Computed properties of Fe4Te3SeS4 (Cm)

Fe4Te3SeS4 was derived from FeSeS (P2/m) by replacing 75% of the Se by Te in an ordered pattern.

Structure relaxed by r2SCAN in the program VASP. Relaxed separately: PBEsol (GPAW) and the machine-learned potential PET-OMat-S.

Computing times, on virtual CPUs of a shared Intel Xeon server
Method | k-points | One run
r2SCAN (VASP) | 7×7×7 | not given
PBEsol (GPAW) | 7×7×7 | 3.8 min on 8 CPUs
mBEEF (VASP) | 7×7×7 | not given
HSE06 (VASP) | 4×4×4 | not given
PET-OMat-S | n/a | under 1 s on 1 CPU
PBEsol+DMFT (w2dynamics) | 6×6×6 | not given
One run is the wall time to compute the 12-atom cell from scratch, at fixed geometry with those k-points, plus any analysis of its bands, orbitals and charges, which differs between methods. DMFT's k-points and times are for primitive cells, which can have fewer atoms, and one run covers its bands and all the iterations of its loop.

The properties listed below are for a state with no moment on Fe. The formation energy's elemental references include the S8 molecule. The density of states is a broadened average over interpolated bands, and can be 20% or more from the value at the Fermi level itself.

The crystal is monoclinic (Cm). Its primitive cell in fractional coordinates:
a, b, c = 6.129, 6.129, 6.835 Å; α, β, γ = 103.15°, 112.54°, 108.59°
S 0.0474 0.3035 0.8512
S 0.5476 0.8037 0.8512
S 0.4496 0.1937 0.15
S 0.9563 0.7004 0.15
Fe 0.9983 0.9965 0.9949
Fe 0.5021 0.5091 0.0112
Fe 0.7449 0.2403 0.4968
Fe 0.2565 0.752 0.4968
Se 0.5648 0.7925 0.3573
Te 0.0591 0.2895 0.3485
Te 0.4426 0.2136 0.6562
Te 0.9308 0.7052 0.636

Property | Method and value
Formation energy (eV/atom) | r2SCAN gives −0.173, PBEsol gives −0.374, PET-OMat-S gives −0.250
Volume per atom (Å³) | r2SCAN gives 17.17, PBEsol gives 16.60, PET-OMat-S gives 17.44
Bulk modulus (GPa) | PET-OMat-S gives 102
Density of states within 0.4 eV of E_F (states/eV per atom) | r2SCAN gives 0.51, PBEsol gives 0.58

It has no band gap in r2SCAN, and the states at the Fermi level are mainly Fe d. Dynamical mean-field theory (PBEsol+DMFT in w2dynamics; U = 6.6 eV and J = 0.82 eV on Fe d; a static U of 3 eV on S p and 3 eV on Se p and 2 eV on Te p) describes the paramagnet at 600 K. Such results depend on U and J, and some true Mott insulators stay metals. The paramagnet is a Fermi liquid. It has a mass enhancement of 1.4 and no large unscreened d moment.

At 0 K, PET-OMat-S finds no imaginary vibration at the zone centre. Its r2SCAN energy of mixing from FeSeS and FeTeS in the P2/m structure is +17 meV/atom.